GaAl7P8 (Pm)

The starting structure is that of AlP (P6_3mc), with 1/8 of the Al replaced by Ga in one ordered arrangement.

Method
Our DFT code relaxed the cell in r2SCAN, with our DFT code's soft PAW datasets, plane waves to 500 eV, Gaussian smearing of 0.02 eV. That geometry also served for the hybrid HSE06 (VASP). A copy was also relaxed with PBEsol (our DFT code).

Computing times, on virtual CPUs of a shared Intel Xeon (Granite Rapids) server
Method | k-points | One run
r2SCAN (our DFT code) | 4×3×4 | 2.4 min on 1 CPU
PBEsol (our DFT code) | 4×3×4 | 83 s on 1 CPU
LAK (VASP) | 4×3×4 | not given
HSE06 (VASP) | 2×2×2 | not given
One run is the wall time to compute the 16-atom cell from scratch, at fixed geometry with those k-points, plus any analysis of its bands, orbitals and charges, which differs between methods.

The formation energy's elemental references include orthorhombic P.

Structure
data_GaAl7P8
_symmetry_space_group_name_H-M 'Pm'
_symmetry_Int_Tables_number 6
_cell_length_a 6.352
_cell_length_b 7.731
_cell_length_c 6.69
_cell_angle_alpha 90
_cell_angle_beta 90
_cell_angle_gamma 90
loop_
_atom_site_label
_atom_site_fract_x
_atom_site_fract_y
_atom_site_fract_z
Al1 0.9999 0 0.6665
Al2 0.4997 0.2497 0.8333
Al3 0 0.5 0.6667
Al4 0 0.2499 0.1666
Al5 0.4999 0.5 0.3336
P1 0.6252 0 0.6662
P2 0.1253 0.2499 0.8332
P3 0.6254 0.5 0.6673
P4 0.6253 0.2497 0.1669
P5 0.1254 0.5 0.3332
P6 0.1247 0 0.3332
Ga1 0.4987 0 0.3334

Properties
Band gap (eV): r2SCAN gives 2.09, HSE06 gives 2.51, PBEsol gives 1.65
Formation energy (eV/atom): r2SCAN gives −0.713, PBEsol gives −0.552
Volume per atom (Å³): r2SCAN gives 20.53, PBEsol gives 20.42
Mean static permittivity: r2SCAN gives 9.8, PBEsol gives 10.9
Bulk modulus (GPa): PBEsol gives 87

In r2SCAN the gap is indirect; the valence edge is mainly P p.

Stability
At 0 K, r2SCAN finds no imaginary vibration at the zone centre.